Relaxed structures from a DFT study of Rh on W's site in WS2 (P63/mmc)

They can include metastable forms and reference structures, such as a clean host or a free molecule. Learned potentials proposed many of the starting structures, and made any amorphous part.

A periodic cell (RhS76W37, charge -1), relaxed in r2SCAN+rVV10:
114
Lattice="-11.0967 -8.2372 0 -12.6819 5.4914 0 -6.341 0 -12.4942" pbc="T T T"
S -8.135 0.745 -11.106
S -9.612 -1.927 -10.981
S -11.197 0.858 -10.972
S -19.054 3.59 -10.972
S -23.815 -4.604 -10.936
S -20.598 -4.614 -10.946
S -14.346 -4.61 -10.872
S -17.455 -4.516 -10.869
S -25.429 -1.864 -10.919
S -22.239 -1.876 -10.938
S -12.751 -1.883 -10.934
S -19.055 -1.828 -10.922
S -15.885 -1.814 -10.916
S -23.855 0.863 -10.928
S -20.671 0.87 -10.949
S -17.475 0.895 -10.937
S -14.316 0.9 -10.934
S -15.889 3.635 -10.94
S -15.992 -7.35 -10.812
W -7.992 -1.013 -9.475
W -9.548 1.73 -9.476
W -25.401 -3.694 -9.365
W -22.211 -3.711 -9.387
W -12.735 -3.696 -9.353
W -19.039 -3.638 -9.355
W -23.825 -0.963 -9.368
W -11.156 -0.966 -9.4
W -20.666 -0.942 -9.378
W -17.471 -0.907 -9.357
W -14.299 -0.919 -9.361
W -22.262 1.78 -9.384
W -19.082 1.786 -9.388
W -15.893 1.814 -9.368
W -12.728 1.801 -9.38
W -17.496 4.459 -9.368
W -14.307 -6.478 -9.326
W -15.905 -3.584 -9.305
Rh -17.104 -6.059 -9.156
S -7.844 0.915 -8.048
S -20.609 -4.669 -7.86
S -11.114 0.875 -7.855
S -15.855 -7.405 -7.753
S -14.305 -4.596 -7.78
S -11.142 -4.619 -7.807
S -25.382 -1.879 -7.791
S -22.227 -1.886 -7.817
S -12.714 -1.853 -7.806
S -9.555 -1.864 -7.847
S -19.08 -1.812 -7.806
S -15.872 -1.757 -7.769
S -20.668 0.881 -7.818
S -17.492 0.917 -7.804
S -14.297 0.912 -7.805
S -19.108 3.613 -7.844
S -15.889 3.627 -7.792
S -12.699 3.625 -7.818
S -17.473 -4.365 -7.661
S -17.435 -6.403 -4.694
S -14.262 -6.406 -4.688
S -11.095 -6.407 -4.685
S -22.189 -3.66 -4.69
S -19.024 -3.657 -4.686
S -15.846 -3.657 -4.686
S -12.677 -3.662 -4.688
S -9.508 -3.662 -4.689
S -20.607 -0.914 -4.685
S -17.437 -0.915 -4.687
S -14.265 -0.915 -4.689
S -11.093 -0.916 -4.694
S -7.923 -0.912 -4.695
S -4.753 -0.916 -4.689
S -19.022 1.831 -4.69
S -15.852 1.83 -4.69
S -12.679 1.83 -4.694
S -9.507 1.831 -4.696
S -14.265 4.576 -4.689
W -12.68 -7.323 -3.124
W -20.606 -4.576 -3.129
W -17.435 -4.573 -3.13
W -14.262 -4.576 -3.127
W -11.092 -4.576 -3.126
W -7.924 -4.575 -3.127
W -22.191 -1.83 -3.125
W -19.022 -1.829 -3.124
W -15.849 -1.828 -3.126
W -12.677 -1.829 -3.13
W -9.507 -1.829 -3.132
W -6.338 -1.828 -3.13
W -17.435 0.917 -3.128
W -14.264 0.916 -3.131
W -11.092 0.916 -3.133
W -7.923 0.918 -3.133
W -4.752 0.917 -3.131
W -15.849 3.661 -3.129
W -12.678 3.661 -3.132
S -14.266 -6.406 -1.566
S -11.096 -6.407 -1.564
S -22.192 -3.662 -1.567
S -19.021 -3.662 -1.567
S -15.849 -3.661 -1.567
S -12.677 -3.659 -1.566
S -9.509 -3.657 -1.567
S -6.339 -3.659 -1.567
S -20.609 -0.914 -1.563
S -17.435 -0.913 -1.565
S -14.262 -0.914 -1.568
S -11.092 -0.914 -1.571
S -7.923 -0.912 -1.571
S -4.752 -0.913 -1.568
S -15.848 1.83 -1.569
S -12.678 1.829 -1.572
S -9.509 1.83 -1.571
S -6.338 1.832 -1.571
S -14.263 4.571 -1.568

A periodic cell (RhS76W37, charge +1), relaxed in r2SCAN+rVV10:
114
Lattice="-11.0967 -8.2372 0 -12.6819 5.4914 0 -6.341 0 -12.4942" pbc="T T T"
S -15.733 -7.38 -11.02
S -9.527 -1.857 -10.958
S -7.996 0.86 -11.022
S -15.79 3.641 -10.957
S -18.999 3.65 -10.965
S -23.725 -4.567 -10.932
S -20.529 -4.557 -10.886
S -14.303 -4.564 -10.88
S -25.316 -1.833 -10.934
S -22.163 -1.831 -10.922
S -18.994 -1.814 -10.89
S -15.839 -1.82 -10.89
S -12.676 -1.842 -10.929
S -23.779 0.914 -10.926
S -20.596 0.922 -10.938
S -17.414 0.925 -10.936
S -14.239 0.924 -10.933
S -11.093 0.912 -10.94
S -17.418 -4.589 -10.786
Rh -17.414 -6.689 -9.606
W -14.231 -6.435 -9.371
W -25.323 -3.666 -9.376
W -22.15 -3.658 -9.354
W -12.678 -3.665 -9.354
W -23.751 -0.91 -9.364
W -20.597 -0.888 -9.361
W -14.234 -0.892 -9.362
W -11.084 -0.922 -9.378
W -7.938 -0.926 -9.423
W -22.184 1.833 -9.375
W -19.004 1.845 -9.384
W -15.826 1.841 -9.374
W -12.656 1.844 -9.373
W -9.501 1.808 -9.377
W -17.381 4.567 -9.419
W -18.967 -3.601 -9.272
W -15.866 -3.604 -9.267
W -17.416 -0.871 -9.341
S -15.85 -7.295 -7.897
S -7.875 0.946 -7.909
S -19.003 3.694 -7.854
S -20.563 -4.588 -7.785
S -14.265 -4.591 -7.783
S -11.08 -4.573 -7.801
S -25.33 -1.842 -7.81
S -22.169 -1.823 -7.796
S -12.66 -1.828 -7.801
S -9.49 -1.821 -7.821
S -19.019 -1.741 -7.773
S -15.81 -1.743 -7.774
S -20.591 0.946 -7.81
S -14.237 0.94 -7.806
S -11.08 0.906 -7.816
S -17.42 0.963 -7.8
S -15.826 3.674 -7.819
S -12.647 3.664 -7.802
S -17.415 -4.278 -7.589
S -17.439 -6.404 -4.683
S -14.269 -6.406 -4.683
S -11.098 -6.407 -4.681
S -22.192 -3.661 -4.683
S -19.025 -3.659 -4.68
S -15.848 -3.658 -4.677
S -12.683 -3.661 -4.68
S -9.514 -3.66 -4.683
S -20.609 -0.914 -4.682
S -17.437 -0.916 -4.68
S -14.267 -0.915 -4.68
S -11.098 -0.915 -4.682
S -7.928 -0.913 -4.685
S -4.758 -0.913 -4.686
S -19.024 1.831 -4.683
S -15.854 1.83 -4.684
S -12.682 1.829 -4.684
S -9.51 1.829 -4.684
S -14.269 4.577 -4.684
W -12.683 -7.322 -3.122
W -20.608 -4.577 -3.122
W -17.437 -4.574 -3.122
W -14.266 -4.575 -3.119
W -11.097 -4.576 -3.121
W -7.928 -4.575 -3.123
W -22.194 -1.83 -3.121
W -19.024 -1.83 -3.121
W -15.852 -1.83 -3.118
W -12.682 -1.83 -3.12
W -9.512 -1.83 -3.123
W -6.343 -1.83 -3.124
W -17.439 0.916 -3.122
W -14.268 0.916 -3.122
W -11.097 0.915 -3.123
W -7.926 0.916 -3.122
W -4.758 0.916 -3.123
W -15.855 3.661 -3.125
W -12.683 3.66 -3.125
S -14.269 -6.407 -1.562
S -11.098 -6.407 -1.561
S -22.194 -3.663 -1.564
S -19.023 -3.66 -1.561
S -15.851 -3.66 -1.558
S -12.68 -3.66 -1.558
S -9.513 -3.66 -1.56
S -6.344 -3.66 -1.562
S -20.608 -0.913 -1.562
S -17.439 -0.914 -1.56
S -14.266 -0.914 -1.559
S -11.096 -0.915 -1.561
S -7.927 -0.915 -1.562
S -4.758 -0.915 -1.564
S -15.854 1.831 -1.563
S -12.682 1.831 -1.563
S -9.511 1.83 -1.562
S -6.342 1.832 -1.562
S -14.269 4.573 -1.565

A periodic cell (RhS76W37, charge -2, atomic moments summing to 0.8 μB), relaxed in r2SCAN+rVV10:
114
Lattice="-11.0967 -8.2372 0 -12.6819 5.4914 0 -6.341 0 -12.4942" pbc="T T T"
S -15.74 -7.363 -10.982
S -9.573 -1.864 -10.954
S -25.329 -1.845 -10.95
S -11.148 0.902 -10.952
S -8.062 0.871 -10.981
S -15.815 3.629 -10.956
S -23.764 -4.577 -10.934
S -20.593 -4.554 -10.91
S -14.298 -4.56 -10.908
S -22.189 -1.823 -10.928
S -19.029 -1.812 -10.913
S -15.87 -1.815 -10.917
S -12.714 -1.836 -10.932
S -23.804 0.907 -10.931
S -20.621 0.927 -10.935
S -17.45 0.924 -10.932
S -14.275 0.912 -10.935
S -19.034 3.669 -10.934
S -17.444 -4.591 -10.825
Rh -17.452 -7.056 -9.463
W -14.19 -6.398 -9.378
W -25.351 -3.674 -9.377
W -22.189 -3.651 -9.365
W -12.701 -3.657 -9.364
W -23.781 -0.923 -9.369
W -20.616 -0.891 -9.366
W -17.447 -0.887 -9.356
W -14.286 -0.9 -9.365
W -11.131 -0.927 -9.375
W -8.032 -0.927 -9.397
W -22.22 1.823 -9.374
W -19.035 1.843 -9.378
W -15.854 1.828 -9.374
W -12.696 1.827 -9.372
W -9.61 1.843 -9.379
W -17.357 4.566 -9.397
W -19.029 -3.625 -9.324
W -15.869 -3.619 -9.326
S -15.799 -7.329 -7.853
S -8.003 0.908 -7.855
S -20.615 -4.573 -7.804
S -14.279 -4.578 -7.806
S -11.113 -4.583 -7.807
S -25.34 -1.849 -7.798
S -22.193 -1.821 -7.804
S -19.042 -1.779 -7.789
S -15.858 -1.783 -7.786
S -12.705 -1.83 -7.804
S -9.555 -1.848 -7.809
S -20.619 0.941 -7.811
S -17.452 0.946 -7.808
S -14.275 0.923 -7.805
S -11.138 0.901 -7.799
S -15.832 3.646 -7.808
S -19.034 3.69 -7.849
S -12.678 3.66 -7.808
S -17.445 -4.448 -7.732
S -17.436 -6.405 -4.69
S -14.263 -6.405 -4.683
S -11.096 -6.405 -4.676
S -22.193 -3.658 -4.68
S -19.023 -3.66 -4.688
S -15.849 -3.66 -4.687
S -12.679 -3.66 -4.679
S -9.513 -3.661 -4.677
S -20.61 -0.914 -4.68
S -17.437 -0.915 -4.686
S -14.264 -0.916 -4.681
S -11.096 -0.916 -4.679
S -7.928 -0.916 -4.684
S -4.754 -0.914 -4.687
S -19.024 1.832 -4.683
S -15.851 1.831 -4.683
S -12.681 1.832 -4.68
S -9.511 1.83 -4.684
S -14.265 4.579 -4.68
W -12.681 -7.32 -3.116
W -20.605 -4.574 -3.122
W -17.435 -4.573 -3.128
W -14.265 -4.574 -3.12
W -11.096 -4.575 -3.114
W -7.925 -4.575 -3.119
W -22.192 -1.829 -3.115
W -19.022 -1.829 -3.124
W -15.851 -1.831 -3.124
W -12.68 -1.831 -3.117
W -9.509 -1.83 -3.118
W -6.339 -1.828 -3.124
W -17.437 0.917 -3.123
W -14.265 0.916 -3.121
W -11.095 0.917 -3.12
W -7.923 0.916 -3.126
W -4.754 0.917 -3.126
W -15.851 3.663 -3.122
W -12.68 3.663 -3.119
S -14.27 -6.406 -1.56
S -11.096 -6.407 -1.551
S -22.19 -3.663 -1.557
S -19.02 -3.661 -1.564
S -15.853 -3.66 -1.561
S -12.681 -3.661 -1.553
S -9.51 -3.66 -1.553
S -6.339 -3.659 -1.56
S -20.604 -0.915 -1.558
S -17.436 -0.915 -1.563
S -14.268 -0.915 -1.56
S -11.095 -0.914 -1.556
S -7.923 -0.913 -1.561
S -4.755 -0.913 -1.563
S -15.852 1.831 -1.562
S -12.681 1.831 -1.558
S -9.507 1.831 -1.562
S -6.34 1.833 -1.566
S -14.268 4.575 -1.558

A periodic cell (RhS36W17, atomic moments summing to 0.8 μB), relaxed in r2SCAN+rVV10:
54
Lattice="9.5115 0 0 4.7557 8.2372 0 0 0 12.4942" pbc="T T T"
S 1.793 0.788 1.49
S 4.835 0.878 1.545
S 8.012 6.355 1.542
S 7.998 0.982 1.622
S 3.157 3.635 1.582
S 6.318 3.686 1.556
S 4.79 6.419 1.573
S 11.152 6.389 1.569
S 9.507 3.572 1.667
Rh 9.777 1.515 3.07
W 3.232 1.756 3.118
W 6.31 1.889 3.126
W 4.749 4.572 3.124
W 7.865 4.574 3.144
W 11.085 4.569 3.138
W 6.463 7.274 3.109
W 9.572 7.285 3.126
W 12.707 7.339 3.122
S 8.017 1.01 4.599
S 1.747 0.818 4.703
S 4.824 0.878 4.7
S 3.163 3.628 4.67
S 6.308 3.683 4.706
S 9.504 3.673 4.691
S 4.796 6.428 4.664
S 7.998 6.382 4.713
S 11.156 6.404 4.688
S 3.175 1.836 7.811
S 6.344 1.838 7.81
S 9.516 1.836 7.809
S 4.755 4.584 7.81
S 7.929 4.58 7.809
S 11.098 4.582 7.807
S 6.344 7.326 7.811
S 9.517 7.328 7.81
S 12.684 7.33 7.809
W 1.595 0.925 9.368
W 4.766 0.926 9.368
W 7.936 0.927 9.368
W 3.177 3.673 9.368
W 6.348 3.674 9.368
W 9.521 3.671 9.366
W 4.763 6.419 9.368
W 7.936 6.416 9.367
W 11.106 6.417 9.368
S 3.175 1.836 10.926
S 6.345 1.837 10.925
S 9.516 1.836 10.926
S 4.755 4.583 10.926
S 7.93 4.58 10.925
S 11.097 4.581 10.927
S 6.345 7.325 10.924
S 9.516 7.326 10.925
S 12.684 7.329 10.927

A periodic cell (RhS76W37, atomic moments summing to 0.8 μB), relaxed in r2SCAN+rVV10:
114
Lattice="-11.0967 -8.2372 0 -12.6819 5.4914 0 -6.341 0 -12.4942" pbc="T T T"
S -15.657 -7.443 -11.008
S -23.737 -4.608 -10.937
S -20.612 -4.559 -10.934
S -14.274 -4.611 -10.91
S -25.282 -1.865 -10.932
S -15.834 -1.854 -10.926
S -12.652 -1.862 -10.926
S -22.154 -1.826 -10.929
S -18.996 -1.839 -10.932
S -9.479 -1.836 -10.935
S -23.75 0.91 -10.929
S -20.576 0.913 -10.93
S -17.41 0.892 -10.931
S -14.224 0.874 -10.933
S -11.062 0.893 -10.947
S -7.867 0.95 -10.891
S -15.773 3.591 -10.944
S -18.989 3.657 -10.928
S -17.443 -4.665 -10.824
Rh -17.176 -6.733 -9.428
W -14.199 -6.483 -9.374
W -25.305 -3.704 -9.373
W -22.176 -3.662 -9.367
W -15.865 -3.663 -9.351
W -12.664 -3.69 -9.367
W -23.73 -0.918 -9.368
W -20.569 -0.912 -9.365
W -17.412 -0.932 -9.362
W -14.236 -0.947 -9.367
W -11.062 -0.93 -9.37
W -7.911 -0.906 -9.375
W -22.16 1.828 -9.368
W -18.987 1.823 -9.371
W -15.808 1.784 -9.371
W -12.64 1.796 -9.371
W -9.539 1.88 -9.368
W -17.331 4.526 -9.385
W -19.07 -3.647 -9.348
S -7.848 0.976 -7.877
S -15.697 -7.423 -7.787
S -20.623 -4.566 -7.789
S -17.442 -4.565 -7.796
S -14.267 -4.619 -7.82
S -11.067 -4.581 -7.806
S -25.289 -1.867 -7.811
S -12.65 -1.859 -7.81
S -22.158 -1.827 -7.803
S -19.001 -1.824 -7.786
S -15.828 -1.84 -7.796
S -9.473 -1.828 -7.806
S -20.574 0.919 -7.807
S -17.408 0.902 -7.807
S -14.223 0.878 -7.807
S -11.064 0.892 -7.793
S -15.782 3.601 -7.808
S -12.645 3.629 -7.804
S -18.984 3.668 -7.827
S -17.435 -6.407 -4.684
S -14.266 -6.407 -4.682
S -11.097 -6.406 -4.683
S -22.195 -3.66 -4.685
S -19.022 -3.661 -4.687
S -15.852 -3.661 -4.685
S -12.684 -3.661 -4.683
S -9.513 -3.66 -4.684
S -20.609 -0.914 -4.685
S -17.436 -0.914 -4.685
S -14.267 -0.915 -4.683
S -11.097 -0.916 -4.683
S -7.926 -0.914 -4.685
S -4.755 -0.916 -4.682
S -19.023 1.832 -4.684
S -15.852 1.831 -4.682
S -12.683 1.831 -4.683
S -9.51 1.829 -4.686
S -14.268 4.577 -4.682
W -12.681 -7.321 -3.121
W -20.607 -4.576 -3.127
W -17.437 -4.576 -3.125
W -14.267 -4.575 -3.121
W -11.097 -4.576 -3.123
W -7.927 -4.575 -3.124
W -22.193 -1.83 -3.124
W -19.022 -1.83 -3.127
W -15.853 -1.83 -3.123
W -12.682 -1.831 -3.122
W -9.511 -1.83 -3.123
W -6.341 -1.829 -3.123
W -17.438 0.916 -3.123
W -14.267 0.915 -3.122
W -11.097 0.916 -3.124
W -7.925 0.916 -3.124
W -4.755 0.915 -3.122
W -15.852 3.661 -3.12
W -12.683 3.661 -3.123
S -14.266 -6.406 -1.561
S -11.094 -6.406 -1.561
S -22.191 -3.663 -1.565
S -19.023 -3.66 -1.566
S -15.854 -3.66 -1.562
S -12.681 -3.661 -1.56
S -9.513 -3.661 -1.561
S -6.343 -3.66 -1.562
S -20.605 -0.914 -1.565
S -17.438 -0.915 -1.564
S -14.268 -0.915 -1.561
S -11.096 -0.915 -1.562
S -7.926 -0.914 -1.563
S -4.756 -0.915 -1.561
S -15.853 1.83 -1.561
S -12.681 1.831 -1.562
S -9.51 1.831 -1.565
S -6.341 1.832 -1.563
S -14.266 4.578 -1.559

A periodic cell (RhS36W17, atomic moments summing to 0.9 μB), relaxed in r2SCAN+rVV10:
54
Lattice="9.5115 0 0 4.7557 8.2372 0 0 0 12.4942" pbc="T T T"
S 4.763 0.899 1.523
S 9.514 3.792 1.522
S 4.759 6.331 1.544
S 7.926 6.437 1.536
S 11.094 6.432 1.544
S 8.011 0.921 1.65
S 3.155 3.634 1.571
S 6.373 3.629 1.576
S 1.489 0.942 1.657
W 3.215 1.792 3.116
W 6.3 1.79 3.127
Rh 9.482 2.067 3.125
W 4.76 4.531 3.122
W 7.936 4.64 3.121
W 11.097 4.622 3.123
W 6.304 7.218 3.123
W 12.712 7.214 3.124
W 9.504 7.342 3.122
S 1.498 0.929 4.604
S 8.006 0.918 4.603
S 4.749 0.898 4.722
S 3.154 3.631 4.668
S 6.373 3.634 4.67
S 9.51 3.782 4.713
S 4.76 6.33 4.7
S 7.926 6.436 4.707
S 11.094 6.432 4.703
S 3.169 1.825 7.81
S 6.342 1.824 7.809
S 9.511 1.828 7.811
S 4.755 4.569 7.811
S 7.925 4.573 7.812
S 11.098 4.572 7.811
S 6.339 7.32 7.811
S 9.512 7.319 7.812
S 12.684 7.319 7.81
W 1.588 0.917 9.371
W 4.76 0.916 9.37
W 7.932 0.916 9.37
W 3.175 3.658 9.371
W 6.345 3.659 9.37
W 9.516 3.662 9.371
W 4.76 6.405 9.37
W 7.93 6.408 9.371
W 11.103 6.408 9.37
S 3.169 1.824 10.933
S 6.343 1.824 10.931
S 9.511 1.828 10.931
S 4.756 4.569 10.93
S 7.924 4.572 10.928
S 11.098 4.572 10.929
S 6.339 7.319 10.931
S 9.513 7.318 10.929
S 12.684 7.318 10.931

A periodic cell (RhS36W17, charge +1, atomic moments summing to 1.7 μB), relaxed in r2SCAN+rVV10:
54
Lattice="9.5115 0 0 4.7557 8.2372 0 0 0 12.4942" pbc="T T T"
S 1.727 0.86 1.499
S 4.802 0.919 1.546
S 7.986 6.406 1.533
S 7.954 0.965 1.576
S 9.51 3.634 1.642
S 3.163 3.678 1.568
S 6.347 3.701 1.563
S 4.778 6.435 1.555
S 11.126 6.423 1.557
Rh 9.667 1.617 3.033
W 3.206 1.817 3.112
W 6.323 1.881 3.12
W 4.756 4.598 3.118
W 7.898 4.628 3.15
W 11.086 4.604 3.128
W 6.418 7.316 3.094
W 9.547 7.329 3.119
W 12.694 7.355 3.11
S 7.979 0.998 4.619
S 1.671 0.894 4.659
S 4.794 0.92 4.684
S 3.166 3.673 4.67
S 6.33 3.697 4.693
S 9.498 3.76 4.717
S 7.966 6.447 4.706
S 11.135 6.441 4.681
S 4.784 6.451 4.659
S 3.172 1.834 7.796
S 6.343 1.834 7.796
S 9.514 1.834 7.796
S 4.756 4.581 7.796
S 7.928 4.58 7.794
S 11.097 4.581 7.793
S 6.343 7.326 7.796
S 9.514 7.327 7.795
S 12.683 7.328 7.795
W 1.593 0.925 9.354
W 4.764 0.925 9.353
W 7.935 0.926 9.353
W 3.177 3.671 9.352
W 6.349 3.671 9.352
W 9.519 3.671 9.351
W 4.763 6.418 9.353
W 7.935 6.415 9.351
W 11.104 6.416 9.351
S 3.173 1.835 10.91
S 6.343 1.836 10.91
S 9.513 1.836 10.909
S 4.756 4.581 10.909
S 7.929 4.58 10.909
S 11.095 4.581 10.91
S 6.344 7.325 10.909
S 9.513 7.325 10.909
S 12.682 7.327 10.91

A periodic cell (RhS36W17, charge +2, net moment 1 μB), relaxed in HSE06:
54
Lattice="9.5115 0 0 4.7557 8.2372 0 0 0 12.4942" pbc="T T T"
S 1.6 0.932 1.56
S 4.731 0.955 1.569
S 7.874 0.958 1.557
S 3.121 3.704 1.595
S 6.327 3.715 1.591
S 9.47 3.695 1.639
S 4.732 6.449 1.567
S 11.056 6.446 1.567
S 7.918 6.451 1.552
Rh 9.488 1.751 3.018
W 3.153 1.853 3.133
W 6.295 1.865 3.129
W 4.722 4.617 3.128
W 11.045 4.645 3.146
W 6.345 7.351 3.106
W 9.484 7.368 3.127
W 12.634 7.369 3.103
W 7.894 4.67 3.151
S 1.569 0.966 4.637
S 7.921 0.995 4.617
S 4.735 0.952 4.684
S 3.128 3.708 4.678
S 6.319 3.708 4.68
S 4.727 6.474 4.657
S 7.904 6.485 4.706
S 11.078 6.482 4.681
S 9.473 3.847 4.758
S 3.164 1.824 7.816
S 6.335 1.823 7.817
S 9.505 1.826 7.819
S 4.75 4.573 7.819
S 7.92 4.572 7.817
S 11.089 4.572 7.816
S 6.335 7.319 7.818
S 9.504 7.32 7.817
S 12.677 7.32 7.817
W 1.585 0.916 9.365
W 4.754 0.916 9.364
W 7.925 0.917 9.365
W 3.169 3.661 9.363
W 6.341 3.661 9.363
W 9.51 3.663 9.362
W 4.755 6.409 9.365
W 7.925 6.408 9.363
W 11.095 6.408 9.362
S 3.164 1.827 10.911
S 6.334 1.827 10.911
S 9.506 1.828 10.91
S 4.749 4.571 10.909
S 7.921 4.573 10.91
S 11.089 4.574 10.909
S 6.336 7.319 10.911
S 9.505 7.317 10.909
S 12.674 7.318 10.91

A periodic cell (RhS36W17, charge +1), relaxed in HSE06:
54
Lattice="9.5115 0 0 4.7557 8.2372 0 0 0 12.4942" pbc="T T T"
S 1.708 0.852 1.477
S 7.867 0.873 1.463
S 4.788 6.377 1.542
S 4.787 0.921 1.556
S 3.147 3.676 1.608
S 6.416 3.685 1.607
S 7.986 6.39 1.562
S 11.097 6.384 1.574
S 9.526 3.649 1.703
Rh 9.533 1.554 2.864
W 3.193 1.811 3.106
W 6.369 1.819 3.1
W 4.778 4.566 3.122
W 6.395 7.318 3.066
W 9.54 7.34 3.124
W 12.693 7.335 3.066
W 7.973 4.645 3.208
W 11.077 4.621 3.203
S 1.589 0.951 4.57
S 8.004 0.976 4.556
S 4.784 6.436 4.626
S 4.791 0.931 4.655
S 3.182 3.658 4.682
S 6.38 3.656 4.683
S 7.938 6.5 4.698
S 11.157 6.497 4.675
S 9.526 3.977 4.875
S 3.175 1.835 7.809
S 6.347 1.835 7.81
S 9.517 1.837 7.811
S 4.761 4.583 7.81
S 7.928 4.583 7.811
S 11.104 4.584 7.811
S 6.345 7.331 7.811
S 9.517 7.329 7.81
S 12.689 7.33 7.811
W 1.595 0.927 9.359
W 4.765 0.926 9.357
W 7.937 0.927 9.36
W 3.181 3.672 9.357
W 6.35 3.671 9.358
W 9.521 3.673 9.355
W 4.766 6.417 9.358
W 7.936 6.417 9.357
W 11.107 6.418 9.357
S 3.177 1.838 10.904
S 6.345 1.837 10.904
S 9.517 1.84 10.906
S 4.761 4.581 10.906
S 7.933 4.582 10.904
S 11.1 4.582 10.904
S 6.347 7.326 10.905
S 9.517 7.327 10.904
S 12.687 7.326 10.904

A periodic cell (RhS36W17, net moment 1 μB), relaxed in HSE06:
54
Lattice="9.5115 0 0 4.7557 8.2372 0 0 0 12.4942" pbc="T T T"
S 1.752 0.776 1.448
S 7.864 0.89 1.513
S 4.775 0.885 1.565
S 3.094 3.648 1.62
S 6.337 3.677 1.614
S 7.977 6.333 1.577
S 4.747 6.369 1.563
S 11.079 6.361 1.593
S 9.477 3.564 1.762
Rh 9.625 1.412 2.891
W 3.164 1.765 3.106
W 6.302 1.841 3.117
W 4.718 4.557 3.135
W 6.398 7.277 3.076
W 9.522 7.302 3.138
W 12.659 7.332 3.091
W 7.892 4.6 3.226
W 11.025 4.59 3.215
S 1.608 0.871 4.6
S 7.987 1 4.557
S 4.752 6.426 4.637
S 4.761 0.898 4.67
S 3.127 3.622 4.683
S 6.293 3.65 4.706
S 7.92 6.454 4.713
S 11.13 6.464 4.691
S 9.48 3.896 4.867
S 3.167 1.823 7.821
S 6.339 1.823 7.821
S 9.509 1.823 7.822
S 4.751 4.57 7.821
S 7.92 4.569 7.822
S 11.094 4.571 7.821
S 6.337 7.316 7.823
S 9.509 7.315 7.822
S 12.679 7.318 7.821
W 1.586 0.913 9.371
W 4.758 0.912 9.369
W 7.928 0.913 9.371
W 3.17 3.659 9.369
W 6.341 3.659 9.37
W 9.512 3.659 9.367
W 4.756 6.404 9.37
W 7.927 6.402 9.368
W 11.099 6.403 9.369
S 3.17 1.825 10.915
S 6.337 1.824 10.917
S 9.509 1.826 10.919
S 4.75 4.569 10.918
S 7.924 4.567 10.917
S 11.091 4.568 10.918
S 6.338 7.311 10.915
S 9.509 7.313 10.916
S 12.678 7.314 10.918

A periodic cell (RhS36W17, charge -1), relaxed in HSE06:
54
Lattice="9.5115 0 0 4.7557 8.2372 0 0 0 12.4942" pbc="T T T"
S 1.838 0.781 1.407
S 4.834 0.92 1.547
S 7.92 0.969 1.534
S 3.103 3.679 1.608
S 6.318 3.734 1.59
S 8.025 6.337 1.569
S 4.766 6.42 1.561
S 11.122 6.4 1.586
S 9.491 3.558 1.78
Rh 9.734 1.38 2.895
W 3.204 1.78 3.084
W 6.31 1.931 3.112
W 4.722 4.6 3.124
W 6.459 7.303 3.058
W 9.564 7.329 3.125
W 12.685 7.388 3.089
W 7.865 4.605 3.213
W 11.034 4.622 3.197
S 8.055 1.092 4.52
S 1.682 0.869 4.6
S 4.783 6.476 4.618
S 4.803 0.93 4.663
S 3.132 3.644 4.66
S 6.27 3.71 4.708
S 7.96 6.466 4.694
S 11.162 6.494 4.681
S 9.487 3.892 4.841
S 3.172 1.84 7.806
S 6.344 1.841 7.806
S 9.515 1.839 7.805
S 4.754 4.588 7.806
S 7.925 4.586 7.804
S 11.098 4.587 7.803
S 6.341 7.332 7.808
S 9.515 7.332 7.806
S 12.684 7.335 7.806
W 1.592 0.929 9.357
W 4.764 0.929 9.354
W 7.934 0.931 9.356
W 3.174 3.677 9.354
W 6.346 3.677 9.355
W 9.518 3.676 9.351
W 4.76 6.421 9.355
W 7.933 6.418 9.353
W 11.103 6.419 9.354
S 3.175 1.842 10.901
S 6.343 1.842 10.902
S 9.515 1.842 10.904
S 4.754 4.586 10.903
S 7.929 4.583 10.902
S 11.095 4.585 10.904
S 6.343 7.327 10.901
S 9.514 7.33 10.901
S 12.682 7.332 10.903

A periodic cell (RhS36W17, charge -2, net moment 1 μB), relaxed in HSE06:
54
Lattice="9.5115 0 0 4.7557 8.2372 0 0 0 12.4942" pbc="T T T"
S 1.768 0.828 1.456
S 4.776 0.886 1.516
S 7.804 0.902 1.494
S 3.13 3.684 1.599
S 6.331 3.716 1.591
S 7.982 6.337 1.568
S 4.754 6.42 1.56
S 11.069 6.358 1.574
S 9.496 3.513 1.786
Rh 9.561 1.257 2.907
W 3.244 1.82 3.091
W 6.242 1.883 3.097
W 4.731 4.602 3.12
W 6.431 7.312 3.07
W 9.52 7.311 3.123
W 12.618 7.343 3.079
W 7.881 4.591 3.205
W 11.064 4.601 3.192
S 7.936 1.011 4.538
S 1.634 0.924 4.577
S 4.757 6.471 4.62
S 4.766 0.9 4.691
S 3.163 3.657 4.666
S 6.285 3.688 4.689
S 7.929 6.453 4.694
S 11.117 6.455 4.685
S 9.486 3.83 4.824
S 3.17 1.841 7.805
S 6.342 1.842 7.805
S 9.511 1.839 7.802
S 4.753 4.59 7.804
S 7.925 4.586 7.801
S 11.095 4.586 7.8
S 6.339 7.333 7.805
S 9.512 7.332 7.803
S 12.681 7.335 7.804
W 1.589 0.929 9.355
W 4.761 0.93 9.354
W 7.931 0.931 9.356
W 3.172 3.677 9.353
W 6.345 3.677 9.354
W 9.516 3.675 9.35
W 4.759 6.422 9.355
W 7.93 6.418 9.352
W 11.101 6.418 9.353
S 3.171 1.842 10.902
S 6.34 1.843 10.903
S 9.512 1.842 10.905
S 4.754 4.587 10.903
S 7.928 4.584 10.903
S 11.093 4.584 10.904
S 6.342 7.329 10.902
S 9.511 7.329 10.901
S 12.68 7.332 10.904
